Relaxed structures: Zn3V2O8

In Zn3V2O8, one V atom in 4 was replaced by Co, Cu or Pt. All runs used one cell of 26 atoms, in which the atoms and the lattice relaxed.

Zn3V2O8 (Cmce), relaxed in PBEsol+U (SIESTA):
{"group": "Cmce", "cell": {"a": 6.056, "b": 11.48, "c": 8.287}, "sites": [["O", "8f", 0, 0.0025, 0.7543], ["O", "8f", 0, 0.2492, 0.2678], ["O", "16g", 0.2318, 0.1193, 0.4979], ["V", "8f", 0, 0.122, 0.3798], ["Zn", "4a", 0, 0, 0], ["Zn", "8e", 0.25, 0.135, 0.75]]}

Co substituting for V in Zn3V2O8 (Cmce), 1 in 4, spin-polarized, relaxed in r2SCAN (our DFT code):
26
Lattice="-6.0682 0 0 -3.0341 5.7643 -0.0308 0 0.0443 -8.1863" pbc="T T T"
O -7.45 4.429 -8.189
O -4.687 4.429 -8.189
V -6.068 4.384 -7.214
O -6.068 2.917 -6.312
O -6.068 0.057 -6.185
O -3.034 0.046 -6.091
Zn -4.553 1.608 -6.122
Zn -1.516 1.608 -6.122
O -3.034 2.917 -6
V -3.034 4.398 -5.125
O -7.715 4.431 -4.158
O -4.422 4.431 -4.158
Zn -3.034 0.033 -4.075
O -4.614 1.397 -4.044
O -1.454 1.397 -4.044
Co -6.068 1.428 -3.12
O -6.068 2.935 -2.298
Zn -7.607 4.21 -2.089
Zn -4.529 4.21 -2.089
O -6.068 5.748 -2.101
O -3.034 5.698 -2.047
O -3.034 2.864 -1.887
V -3.034 1.405 -0.987
Zn -6.068 0.023 -0.025
O -4.423 1.362 -0.011
O -1.645 1.362 -0.011

Co substituting for V in Zn3V2O8 (Cmce), 1 in 4, spin-polarized, relaxed in PBEsol (our DFT code):
26
Lattice="-6.025 0 0 -3.0125 5.7535 -0.0256 0 0.0366 -8.2281" pbc="T T T"
O -4.396 1.398 -8.233
O -1.629 1.398 -8.233
O -7.405 4.417 -8.234
O -4.645 4.417 -8.234
V -6.025 4.375 -7.255
O -6.025 2.906 -6.355
O -6.025 0.038 -6.217
Zn -4.521 1.596 -6.162
Zn -1.504 1.596 -6.162
O -3.013 0.04 -6.129
O -3.013 2.914 -6.014
V -3.013 4.389 -5.132
O -7.647 4.417 -4.16
O -4.403 4.417 -4.16
Zn -3.013 0.032 -4.102
O -4.603 1.382 -4.106
O -1.422 1.382 -4.106
Co -6.025 1.42 -3.13
O -6.025 2.915 -2.257
Zn -7.547 4.203 -2.091
Zn -4.503 4.203 -2.091
O -6.025 5.746 -2.113
O -3.013 5.693 -2.035
O -3.013 2.86 -1.897
V -3.013 1.402 -0.989
Zn -6.025 0.015 -0.018

Co substituting for V in Zn3V2O8 (Cmce), 1 in 4, spin-polarized, relaxed in r2SCAN+rVV10 (our DFT code):
26
Lattice="-6.0369 0 0 -3.0185 5.7457 -0.0298 0 0.0428 -8.1576" pbc="T T T"
O -7.421 4.409 -8.16
O -4.652 4.409 -8.16
V -6.037 4.367 -7.189
O -6.037 2.912 -6.274
O -6.037 0.059 -6.158
O -3.018 0.049 -6.076
Zn -4.529 1.602 -6.099
Zn -1.508 1.602 -6.099
O -3.018 2.913 -5.995
V -3.018 4.38 -5.105
Zn -3.018 0.028 -4.062
O -7.664 4.408 -4.143
O -4.41 4.408 -4.143
O -4.584 1.397 -4.032
O -1.453 1.397 -4.032
Co -6.037 1.424 -3.109
O -6.037 2.92 -2.271
Zn -7.566 4.195 -2.081
Zn -4.508 4.195 -2.081
O -6.037 5.727 -2.087
O -3.018 5.677 -2.043
O -3.018 2.851 -1.896
V -3.018 1.404 -0.984
Zn -6.037 0.021 -0.025
O -4.41 1.365 -0.011
O -1.627 1.365 -0.011

Co substituting for V in Zn3V2O8 (Cmce), 1 in 4, spin-polarized, relaxed in HSE06 (our DFT code):
26
Lattice="-6.1328 0 0 -3.0664 5.7622 -0.0312 0 0.0446 -8.2192" pbc="T T T"
O -7.494 4.429 -8.205
O -4.772 4.429 -8.205
V -6.133 4.388 -7.238
O -6.133 2.917 -6.358
O -6.133 0.054 -6.216
Zn -4.597 1.615 -6.166
Zn -1.536 1.615 -6.166
O -3.066 0.045 -6.106
O -3.066 2.921 -5.996
V -3.066 4.405 -5.152
O -7.83 4.441 -4.191
O -4.436 4.441 -4.191
Zn -6.133 5.771 -4.129
O -4.698 1.401 -4.027
O -1.435 1.401 -4.027
Co -6.133 1.422 -3.126
O -6.133 2.926 -2.322
Zn -7.699 4.213 -2.095
Zn -4.566 4.213 -2.095
O -6.133 5.744 -2.122
O -3.066 5.694 -2.043
O -3.066 2.852 -1.875
V -3.066 1.393 -1.002
Zn -6.133 0.032 -0.025
O -4.438 1.352 -0.033
O -1.695 1.352 -0.033

Co substituting for V in Zn3V2O8 (Cmce), 1 in 4, spin-polarized, relaxed in PBEsol+U (SIESTA):
26
Lattice="-6.0459 0 0 -3.0229 5.7323 -0.0319 0 0.0452 -8.2562" pbc="T T T"
O -7.45 4.397 -8.257
O -4.642 4.397 -8.257
V -6.046 4.365 -7.284
O -6.046 2.914 -6.338
O -6.046 0.082 -6.234
O -3.023 0.078 -6.156
Zn -4.534 1.592 -6.176
Zn -1.512 1.592 -6.176
O -3.023 2.93 -6.088
V -3.023 4.384 -5.155
O -7.654 4.387 -4.191
O -4.437 4.387 -4.191
Zn -3.023 0.033 -4.113
O -4.596 1.393 -4.108
O -1.45 1.393 -4.108
Co -6.046 1.418 -3.145
O -6.046 2.893 -2.223
Zn -7.573 4.193 -2.105
Zn -4.519 4.193 -2.105
O -6.046 5.688 -2.117
O -3.023 5.651 -2.056
O -3.023 2.835 -1.954
V -3.023 1.396 -0.996
Zn -6.046 0.015 -0.022
O -4.427 1.373 -0.015
O -1.619 1.373 -0.015

Cu substituting for V in Zn3V2O8 (Cmce), 1 in 4, spin-polarized, relaxed in r2SCAN (our DFT code):
26
Lattice="-6.061 0 0 -3.0305 5.7713 -0.0118 0 0.0167 -8.2865" pbc="T T T"
O -7.44 4.412 -8.258
O -4.682 4.412 -8.258
V -6.061 4.372 -7.285
O -6.061 2.899 -6.39
O -3.031 5.773 -6.3
O -3.031 0.027 -6.177
Zn -4.547 1.592 -6.24
Zn -1.514 1.592 -6.24
O -3.031 2.915 -6.008
V -3.031 4.41 -5.166
O -4.637 1.317 -4.195
O -1.424 1.317 -4.195
O -7.694 4.456 -4.193
O -4.428 4.456 -4.193
Zn -6.061 5.776 -4.15
Cu -6.061 1.414 -3.055
O -6.061 2.998 -2.218
O -3.031 0.021 -2.104
Zn -7.596 4.223 -2.074
Zn -4.526 4.223 -2.074
O -3.031 5.62 -1.995
O -3.031 2.845 -1.929
V -3.031 1.409 -0.998
Zn -6.061 0.011 -0.022
O -4.417 1.372 -0.01
O -1.644 1.372 -0.01

Cu substituting for V in Zn3V2O8 (Cmce), 1 in 4, spin-polarized, relaxed in PBEsol (our DFT code):
26
Lattice="-6.0089 0 0 -3.0044 5.7542 -0.016 0 0.0227 -8.2786" pbc="T T T"
O -4.389 1.39 -8.267
O -1.62 1.39 -8.267
O -7.396 4.402 -8.268
O -4.622 4.402 -8.268
V -6.009 4.356 -7.296
O -6.009 2.891 -6.388
O -3.004 5.767 -6.275
Zn -4.508 1.583 -6.202
Zn -1.501 1.583 -6.202
O -6.009 5.769 -6.215
O -3.004 2.917 -6.04
V -3.004 4.389 -5.151
O -4.539 1.35 -4.199
O -1.47 1.35 -4.199
O -7.611 4.421 -4.185
O -4.406 4.421 -4.185
Zn -3.004 0.036 -4.128
Cu -6.009 1.425 -3.121
O -6.009 2.978 -2.215
O -3.004 0.011 -2.08
Zn -7.529 4.213 -2.088
Zn -4.488 4.213 -2.088
O -3.004 5.62 -2.016
O -3.004 2.847 -1.908
V -3.004 1.405 -0.978
Zn -6.009 0.005 -0.021

Cu substituting for V in Zn3V2O8 (Cmce), 1 in 4, spin-polarized, relaxed in r2SCAN+rVV10 (our DFT code):
26
Lattice="-6.0297 0 0 -3.0148 5.7485 -0.0144 0 0.0204 -8.2497" pbc="T T T"
O -7.413 4.394 -8.225
O -4.646 4.394 -8.225
V -6.03 4.358 -7.256
O -6.03 2.898 -6.35
O -3.015 5.762 -6.265
O -3.015 0.034 -6.153
Zn -4.525 1.589 -6.206
Zn -1.505 1.589 -6.206
O -3.015 2.914 -6.009
V -3.015 4.391 -5.144
O -4.597 1.33 -4.171
O -1.432 1.33 -4.171
O -7.643 4.426 -4.175
O -4.416 4.426 -4.175
Zn -3.015 0.013 -4.119
Cu -6.03 1.409 -3.05
O -6.03 2.974 -2.187
O -3.015 0.011 -2.09
Zn -7.555 4.203 -2.072
Zn -4.505 4.203 -2.072
O -3.015 5.598 -1.999
O -3.015 2.831 -1.939
V -3.015 1.406 -0.994
Zn -6.03 0.011 -0.021
O -4.403 1.372 -0.01
O -1.627 1.372 -0.01

Cu substituting for V in Zn3V2O8 (Cmce), 1 in 4, spin-polarized, relaxed in r2SCAN50 (our DFT code):
26
Lattice="-6.0789 0 0 -3.0395 5.7787 -0.0196 0 0.0279 -8.285" pbc="T T T"
O -7.422 4.41 -8.223
O -4.736 4.41 -8.223
Zn -3.039 5.767 -8.244
V -6.079 4.389 -7.269
O -6.079 2.928 -6.404
Zn -4.534 1.661 -6.322
Zn -1.545 1.661 -6.322
O 0 0.022 -6.229
O -6.079 5.794 -6.228
O -3.039 2.99 -5.998
V -3.039 4.444 -5.155
O -4.627 1.34 -4.288
O -1.452 1.34 -4.288
O -7.767 4.51 -4.185
O -4.391 4.51 -4.185
Zn -6.079 5.754 -4.189
Cu -6.079 1.209 -3.07
O -6.079 3.058 -2.274
O -3.039 0.051 -2.111
Zn -7.658 4.272 -2.016
Zn -4.5 4.272 -2.016
O -3.039 2.795 -1.922
O -3.039 5.568 -1.863
V -3.039 1.395 -1.012
O -4.401 1.364 -0.043
O -1.678 1.364 -0.043

Cu substituting for V in Zn3V2O8 (Cmce), 1 in 4, spin-polarized, relaxed in PBEsol+U (SIESTA):
26
Lattice="-6.0441 0 0 -3.022 5.7411 -0.0243 0 0.0345 -8.3036" pbc="T T T"
O -7.455 4.391 -8.286
O -4.633 4.391 -8.286
V -6.044 4.36 -7.323
O -6.044 2.908 -6.374
O -6.044 0.062 -6.275
O -3.022 0.061 -6.218
Zn -4.532 1.592 -6.226
Zn -1.512 1.592 -6.226
O -3.022 2.946 -6.107
V -3.022 4.401 -5.175
O -4.546 1.373 -4.202
O -1.498 1.373 -4.202
O -7.642 4.404 -4.209
O -4.446 4.404 -4.209
Zn -3.022 0.029 -4.141
Cu -6.044 1.412 -3.116
O -6.044 2.964 -2.169
Zn -7.574 4.197 -2.097
Zn -4.514 4.197 -2.097
O -6.044 5.715 -2.112
O -3.022 2.816 -1.977
O -3.022 5.566 -2.027
V -3.022 1.396 -0.994
Zn -6.044 0.016 -0.026
O -4.428 1.378 -0.006
O -1.616 1.378 -0.006

Pt substituting for V in Zn3V2O8 (Cmce), 1 in 4, spin-polarized, relaxed in r2SCAN (our DFT code):
26
Lattice="-6.0756 0 0 -3.0378 5.8089 0.0374 0 -0.0534 -8.3141" pbc="T T T"
Zn -6.076 -0.016 -8.299
O -7.453 4.37 -8.231
O -4.699 4.37 -8.231
V -6.076 4.324 -7.257
O -6.076 2.833 -6.375
Zn -4.522 1.552 -6.301
Zn -1.554 1.552 -6.301
O -3.038 5.749 -6.219
O -6.076 5.752 -6.165
O -3.038 2.908 -6.057
V -3.038 4.344 -5.12
O -4.545 1.279 -4.247
O -1.53 1.279 -4.247
O -7.72 4.343 -4.133
O -4.431 4.343 -4.133
Zn -6.076 5.632 -4.132
Pt -6.076 1.694 -3.346
O -3.038 0.007 -2.107
O -6.076 2.972 -2.029
Zn -7.639 4.317 -1.999
Zn -4.512 4.317 -1.999
O -3.038 2.87 -1.884
O -3.038 5.672 -1.906
V -3.038 1.406 -0.999
O -4.417 1.367 0
O -1.659 1.367 0

Pt substituting for V in Zn3V2O8 (Cmce), 1 in 4, spin-polarized, relaxed in PBEsol (our DFT code):
26
Lattice="-6.0592 0 0 -3.0296 5.7987 0.0367 0 -0.0523 -8.3129" pbc="T T T"
Zn -6.059 -0.019 -8.298
O -7.436 4.366 -8.236
O -4.682 4.366 -8.236
V -6.059 4.322 -7.26
O -6.059 2.83 -6.379
Zn -4.513 1.55 -6.3
Zn -1.547 1.55 -6.3
O -6.059 5.748 -6.165
O -3.03 5.736 -6.225
O -3.03 2.9 -6.051
V -3.03 4.339 -5.116
O -4.542 1.268 -4.26
O -1.517 1.268 -4.26
O -7.694 4.33 -4.129
O -4.424 4.33 -4.129
Zn -6.059 5.622 -4.134
Pt -6.059 1.687 -3.329
O -3.03 0.01 -2.109
O -6.059 2.964 -2.011
Zn -7.618 4.315 -2.002
Zn -4.5 4.315 -2.002
O -3.03 2.871 -1.883
O -3.03 5.672 -1.908
V -3.03 1.405 -0.996
O -4.408 1.366 0.004
O -1.651 1.366 0.004

Pt substituting for V in Zn3V2O8 (Cmce), 1 in 4, spin-polarized, relaxed in r2SCAN+rVV10 (our DFT code):
26
Lattice="-6.0439 0 0 -3.0219 5.7821 0.0397 0 -0.0566 -8.2889" pbc="T T T"
Zn -6.044 -0.017 -8.278
O -7.424 4.342 -8.203
O -4.663 4.342 -8.203
V -6.044 4.3 -7.234
Zn -4.499 1.538 -6.279
Zn -1.545 1.538 -6.279
O -6.044 2.821 -6.338
O -3.022 5.729 -6.192
O -3.022 2.896 -6.054
O -6.044 5.728 -6.148
V -3.022 4.319 -5.102
O -4.509 1.278 -4.229
O -1.534 1.278 -4.229
O -7.671 4.31 -4.119
O -4.417 4.31 -4.119
Zn -6.044 5.602 -4.117
Pt -6.044 1.688 -3.334
O -3.022 0 -2.096
O -6.044 2.947 -2.001
Zn -7.597 4.295 -1.992
Zn -4.49 4.295 -1.992
O -3.022 2.856 -1.896
O -3.022 5.652 -1.909
V -3.022 1.402 -0.998
O -4.402 1.369 -0.002
O -1.642 1.369 -0.002

Pt substituting for V in Zn3V2O8 (Cmce), 1 in 4, spin-polarized, relaxed in HSE06 (our DFT code):
26
Lattice="-6.1329 0 0 -3.0665 5.8192 0.0403 0 -0.0575 -8.3265" pbc="T T T"
Zn -6.133 -0.009 -8.305
O -7.493 4.381 -8.229
O -4.773 4.381 -8.229
V -6.133 4.336 -7.263
O -6.133 2.84 -6.404
Zn -4.562 1.569 -6.313
Zn -1.571 1.569 -6.313
O -3.066 5.746 -6.227
O -6.133 5.751 -6.168
O -3.066 2.916 -6.042
V -3.066 4.354 -5.127
O -4.616 1.277 -4.235
O -1.517 1.277 -4.235
O -7.822 4.36 -4.15
O -4.444 4.36 -4.15
Zn -6.133 5.633 -4.139
Pt -6.133 1.68 -3.356
O -3.066 0.009 -2.113
O -6.133 2.956 -2.064
Zn -7.712 4.321 -1.997
Zn -4.553 4.321 -1.997
O -3.066 2.863 -1.86
O -3.066 5.679 -1.899
V -3.066 1.399 -1.002
O -4.431 1.361 -0.012
O -1.702 1.361 -0.012

Pt substituting for V in Zn3V2O8 (Cmce), 1 in 4, spin-polarized, relaxed in r2SCAN50 (our DFT code):
26
Lattice="-6.0419 0 0 -3.021 5.7363 0.0483 0 -0.0688 -8.24" pbc="T T T"
Zn -6.042 -0.018 -8.219
O -7.388 4.308 -8.134
O -4.696 4.308 -8.134
V -6.042 4.261 -7.185
O -6.042 2.796 -6.325
Zn -4.493 1.523 -6.241
Zn -1.549 1.523 -6.241
O -6.042 5.655 -6.107
O -3.021 5.662 -6.137
O -3.021 2.874 -5.983
V -3.021 4.278 -5.064
O -4.536 1.264 -4.178
O -1.506 1.264 -4.178
O -7.703 4.287 -4.101
O -4.381 4.287 -4.101
Zn -6.042 5.553 -4.085
Pt -6.042 1.652 -3.331
O -3.021 0.005 -2.079
O -6.042 2.9 -2.048
Zn -7.59 4.25 -1.97
Zn -4.494 4.25 -1.97
O -3.021 5.607 -1.89
O -3.021 2.82 -1.841
V -3.021 1.38 -0.992
O -4.368 1.346 -0.016
O -1.674 1.346 -0.016

Pt substituting for V in Zn3V2O8 (Cmce), 1 in 4, spin-polarized, relaxed in PBEsol+U (SIESTA):
26
Lattice="-6.068 0 0 -3.034 5.767 0.0424 0 -0.0599 -8.3519" pbc="T T T"
Zn -6.068 -0.02 -8.344
O -7.468 4.325 -8.266
O -4.668 4.325 -8.266
V -6.068 4.298 -7.293
O -6.068 2.826 -6.364
O -6.068 -0.029 -6.281
Zn -4.523 1.526 -6.324
Zn -1.544 1.526 -6.324
O -3.034 -0.024 -6.233
O -3.034 2.896 -6.115
V -3.034 4.311 -5.13
O -4.541 1.263 -4.271
O -1.527 1.263 -4.271
Zn -6.068 5.569 -4.151
O -7.688 4.27 -4.144
O -4.448 4.27 -4.144
Pt -6.068 1.665 -3.328
O -6.068 5.744 -2.078
O -6.068 2.915 -1.975
Zn -7.622 4.294 -2.014
Zn -4.514 4.294 -2.014
O -3.034 2.852 -1.933
O -3.034 5.649 -1.924
V -3.034 1.398 -1.005
O -4.428 1.378 -0.004
O -1.64 1.378 -0.004
